Relaxed structures: Si2O3H2

In Si2O3H2, every Si atom was replaced by Ge or Sn. Each began in the structure of Si2O3H2, and the atoms and the lattice relaxed within its symmetry.

Ge2O3H2 (R-3), relaxed in r2SCAN+D3(BJ) (VASP):
{"group": "R-3", "cell": {"a": 9.005, "c": 15.485}, "sites": [["Ge", "6c", 0, 0, 0.3137], ["Ge", "18f", 0.0027, 0.5652, 0.2289], ["H", "6c", 0, 0, 0.2173], ["H", "18f", 0.0147, 0.8452, 0.9253], ["O", "18f", 0.0109, 0.5673, 0.8583], ["O", "18f", 0.0895, 0.2111, 0.6461]]}

Ge2O3H2 (R-3), relaxed in rev-vdW-DF2 (VASP):
{"group": "R-3", "cell": {"a": 9.072, "c": 15.97}, "sites": [["Ge", "6c", 0, 0, 0.319], ["Ge", "18f", 0.0038, 0.5673, 0.2271], ["H", "6c", 0, 0, 0.2247], ["H", "18f", 0.0179, 0.8437, 0.9234], ["O", "18f", 0.0135, 0.5664, 0.8584], ["O", "18f", 0.0884, 0.2118, 0.6424]]}
